Relaxed structures: Cu3PSe4

In Cu3PSe4, every Se atom was replaced by S or Te. Each began in the structure of Cu3PSe4, and the atoms and the lattice relaxed within its symmetry.

Cu3PSe4 (P-43m), relaxed in vdW-DF3-opt1 (Quantum ESPRESSO):
{"group": "P-43m", "cell": {"a": 5.465}, "sites": [["Cu", "3c", 0, 0.5, 0.5], ["P", "1a", 0, 0, 0], ["Se", "4e", 0.2499, 0.2499, 0.2499]]}

Cu3PSe4 (P-43m), relaxed in rSCAN (GPAW):
{"group": "P-43m", "cell": {"a": 5.481}, "sites": [["Cu", "3c", 0, 0.5, 0.5], ["P", "1a", 0, 0, 0], ["Se", "4e", 0.2448, 0.2448, 0.2448]]}

Cu3PSe4 (P-43m), relaxed in HISS (our DFT code):
{"group": "P-43m", "cell": {"a": 5.483}, "sites": [["Cu", "3c", 0, 0.5, 0.5], ["P", "1a", 0, 0, 0], ["Se", "4e", 0.2356, 0.2356, 0.2356]]}

Cu3PS4 (P-43m), relaxed in vdW-DF3-opt1 (Quantum ESPRESSO):
{"group": "P-43m", "cell": {"a": 5.142}, "sites": [["Cu", "3c", 0, 0.5, 0.5], ["P", "1a", 0, 0, 0], ["S", "4e", 0.2387, 0.2387, 0.2387]]}

Cu3PS4 (P-43m), relaxed in rSCAN (GPAW):
{"group": "P-43m", "cell": {"a": 5.165}, "sites": [["Cu", "3c", 0, 0.5, 0.5], ["P", "1a", 0, 0, 0], ["S", "4e", 0.2353, 0.2353, 0.2353]]}

Cu3PS4 (P-43m), relaxed in HSE06 (our DFT code):
{"group": "P-43m", "cell": {"a": 5.203}, "sites": [["Cu", "3c", 0, 0.5, 0.5], ["P", "1a", 0, 0, 0], ["S", "4e", 0.2308, 0.2308, 0.2308]]}

Cu3PTe4 (P-43m), relaxed in vdW-DF3-opt1 (Quantum ESPRESSO):
{"group": "P-43m", "cell": {"a": 5.899}, "sites": [["Cu", "3c", 0, 0.5, 0.5], ["P", "1a", 0, 0, 0], ["Te", "4e", 0.2574, 0.2574, 0.2574]]}

Cu3PTe4 (P-43m), relaxed in rSCAN (GPAW):
{"group": "P-43m", "cell": {"a": 5.899}, "sites": [["Cu", "3c", 0, 0.5, 0.5], ["P", "1a", 0, 0, 0], ["Te", "4e", 0.2555, 0.2555, 0.2555]]}

Cu3PTe4 (P-43m), relaxed in HISS (our DFT code):
{"group": "P-43m", "cell": {"a": 5.893}, "sites": [["Cu", "3c", 0, 0.5, 0.5], ["P", "1a", 0, 0, 0], ["Te", "4e", 0.2466, 0.2466, 0.2466]]}

Cu3PTe4 (P-43m), relaxed in HSE06 (our DFT code):
{"group": "P-43m", "cell": {"a": 5.914}, "sites": [["Cu", "3c", 0, 0.5, 0.5], ["P", "1a", 0, 0, 0], ["Te", "4e", 0.2496, 0.2496, 0.2496]]}

Cu3PS4 (P-43m), held on the lattice of Cu3PSe4, relaxed in r2SCAN (our DFT code):
{"group": "P-43m", "cell": {"a": 5.474}, "sites": [["Cu", "3c", 0, 0.5, 0.5], ["P", "1a", 0, 0, 0], ["S", "4e", 0.2291, 0.2291, 0.2291]]}

Cu3PS4 (P-43m), held on the lattice of Cu3PSe4, relaxed in PBEsol (our DFT code):
{"group": "P-43m", "cell": {"a": 5.44}, "sites": [["Cu", "3c", 0, 0.5, 0.5], ["P", "1a", 0, 0, 0], ["S", "4e", 0.2345, 0.2345, 0.2345]]}

Cu3PS4 (P-43m), held on the lattice of Cu3PSe4, relaxed in vdW-DF3-opt1 (Quantum ESPRESSO):
{"group": "P-43m", "cell": {"a": 5.465}, "sites": [["Cu", "3c", 0, 0.5, 0.5], ["P", "1a", 0, 0, 0], ["S", "4e", 0.2354, 0.2354, 0.2354]]}

Cu3PS4 (P-43m), held on the lattice of Cu3PSe4, relaxed in rSCAN (GPAW):
{"group": "P-43m", "cell": {"a": 5.481}, "sites": [["Cu", "3c", 0, 0.5, 0.5], ["P", "1a", 0, 0, 0], ["S", "4e", 0.229, 0.229, 0.229]]}

Cu3PS4 (P-43m), held on the lattice of Cu3PSe4, relaxed in HSE06 (our DFT code):
{"group": "P-43m", "cell": {"a": 5.501}, "sites": [["Cu", "3c", 0, 0.5, 0.5], ["P", "1a", 0, 0, 0], ["S", "4e", 0.2224, 0.2224, 0.2224]]}
